Orthorhombic NiMo5 from first principles

NiMo5 was modelled from TiMo5 (Cmmm) by replacing Ti by Ni.

We optimised the atoms and lattice with plane-wave r2SCAN, keeping the symmetry. For comparison we relaxed it with the hybrid HSE06, PBEsol and the machine-learned potential SevenNet-l3i5.

Computing times, on virtual CPUs of a shared Intel Xeon server
Method | k-points | One run
r2SCAN | 10×10×9 | 3.9 min on 4 CPUs
PBEsol | 10×10×9 | 6.5 min on 1 CPU
r2SCAN+rVV10 | 10×10×9 | 3.8 min on 1 CPU
HSE06 | 8×8×7 | 2.8 min on 8 CPUs
HISS | 8×8×7 | 2 min on 8 CPUs
SevenNet-l3i5 | n/a | 1 s on 1 CPU
One run is the wall time to compute the 6-atom cell from scratch, at fixed geometry with those k-points, plus any analysis of its bands, orbitals and charges, which differs between methods.

The properties listed below are for a state with no moment on Ni. HSE06 tends to make a metal's bands too wide and its moments too large, so a GGA is often nearer to measurement. The density of states is a broadened average over interpolated bands, and can be 20% or more from the value at the Fermi level itself.

data_NiMo5
_symmetry_space_group_name_H-M 'Cmmm'
_symmetry_Int_Tables_number 65
_cell_length_a 4.453
_cell_length_b 9.195
_cell_length_c 4.385
_cell_angle_alpha 90
_cell_angle_beta 90
_cell_angle_gamma 90
loop_
_atom_site_label
_atom_site_fract_x
_atom_site_fract_y
_atom_site_fract_z
Ni1 0 0 0
Mo1 0 0.5 0.5
Mo2 0 0.33 0
Mo3 0 0.1677 0.5

Property | r2SCAN | HSE06 | PBEsol | SevenNet-l3i5
Formation energy (eV/atom) | 0.199 | 0.256 | 0.175 | 0.045
Volume per atom (Å³) | 14.96 | 14.78 | 14.68 | 15.20
Bulk modulus (GPa) | 251 | n/a | 259 | 229
Density of states at E_F (states/eV per atom) | 1.17 | 0.79 | 1.26 | n/a
Shear modulus (GPa) | 68 | n/a | 70 | 40
Debye temperature from elasticity (K) | 356 | n/a | 361 | 276

It has no band gap in r2SCAN, and the states at the Fermi level are mainly Mo d and Ni d. It has none in HSE06 or HISS either. The force field EAM disagrees on the shear modulus, giving 106 GPa.

At 0 K, PBEsol finds no imaginary vibration at the zone centre, though HSE06 finds it unstable against strain. In r2SCAN it is unstable against its elements.